Relaxed structures: NiRh2O4

In NiRh2O4, one O atom in 16 was replaced by N or S. All runs used one cell of 28 atoms, in which the atoms and the lattice relaxed.

N substituting for O in NiRh2O4 (I41/amd), 1 in 16, spin-polarized, relaxed in PBEsol:
28
Lattice="2.9697 -2.9971 -4.2192 -2.9695 2.9695 -4.1995 5.9313 5.9585 0.0193" pbc="T T T"
O 1.381 -0.026 -7.437
Ni 2.962 -0.028 -6.313
O 0.006 1.576 -5.327
Rh 1.486 2.966 -5.255
Rh 4.447 2.961 -5.25
O 5.887 4.361 -5.279
O 2.967 -1.612 -5.195
O 2.96 1.559 -5.19
O 2.97 4.363 -5.173
Ni 5.939 5.914 -4.217
Rh 2.972 -1.507 -3.168
Rh 2.972 1.48 -3.153
O 1.581 2.964 -3.222
O 4.354 2.978 -3.214
O 7.516 2.971 -3.214
Rh 2.96 7.418 -3.173
O 1.588 -0.006 -3.089
O 4.355 -0.007 -3.085
Rh 2.961 4.452 -3.145
O 1.572 5.94 -3.064
O 4.349 5.939 -3.076
Ni 5.943 3.076 -2.027
Rh 1.46 -0.047 -1.066
O 3.017 1.415 -1.133
O 2.953 4.559 -1.111
Rh 4.464 5.915 -1.047
N 5.93 4.608 -0.935
Ni 2.96 2.95 -0.007

S substituting for O in NiRh2O4 (I41/amd), 1 in 16, spin-polarized, relaxed in PBEsol:
28
Lattice="3.0192 -2.9927 -4.251 -2.9897 2.9897 -4.2281 6.0475 6.0211 -0.0187" pbc="T T T"
Rh 6.07 4.506 -7.392
O 4.659 3.028 -7.318
O 0.062 1.627 -5.381
O 6.028 1.659 -5.382
Rh 1.54 3.008 -5.298
Rh 4.52 3.016 -5.292
Rh 7.525 3.051 -5.334
O 5.946 4.474 -5.269
O 3.021 1.595 -5.237
O 3.017 4.364 -5.214
Ni 0.001 0.029 -4.209
Ni 6.037 0.045 -4.237
O 1.628 3.001 -3.258
O 4.387 2.993 -3.276
O 7.712 3.047 -3.299
Rh 3.046 -1.483 -3.203
Rh 3.03 1.517 -3.19
O -1.579 2.998 -3.246
Rh 3.014 4.506 -3.173
O 1.659 0.029 -3.121
O 4.435 0.037 -3.11
O 4.401 6 -3.097
Ni 6.075 2.8 -2.316
Ni 0.019 3 -2.12
Rh 1.57 0.034 -1.086
O 3.12 1.496 -1.148
S 6.072 4.512 -1.103
O 0.015 1.404 -0.992

S substituting for O in NiRh2O4 (I41/amd), 1 in 16, spin-polarized, relaxed in r2SCAN (doubtful: the reference from which the result counts may be unsound):
28
Lattice="3.0678 -2.9787 -4.2756 -2.9793 2.9793 -4.2134 6.2208 6.132 -0.0628" pbc="T T T"
O 1.465 0.016 -7.457
Rh 6.283 4.601 -7.447
Rh 4.673 3.049 -5.362
Rh 7.729 3.155 -5.402
O 3.135 1.637 -5.272
O 0.118 1.698 -5.33
Rh 1.635 3.055 -5.31
O 3.143 4.4 -5.284
O 6.082 4.521 -5.317
O 3.034 -1.553 -5.238
Ni 6.17 0.123 -4.275
Ni 0.052 0.01 -4.243
O 4.528 3.015 -3.325
O 1.771 3.113 -3.265
O 7.902 3.176 -3.342
Rh 3.063 -1.449 -3.19
Rh 3.121 1.57 -3.209
Rh 3.185 4.574 -3.231
O 4.483 0.044 -3.139
O 1.698 0.119 -3.096
O 1.8 6.089 -3.135
O 4.589 6.098 -3.147
Ni 6.251 2.848 -2.406
Ni 0.081 3.001 -2.149
O 3.165 1.534 -1.154
O 3.182 4.707 -1.18
Rh 1.595 0.091 -1.063
S 6.272 4.652 -1.146
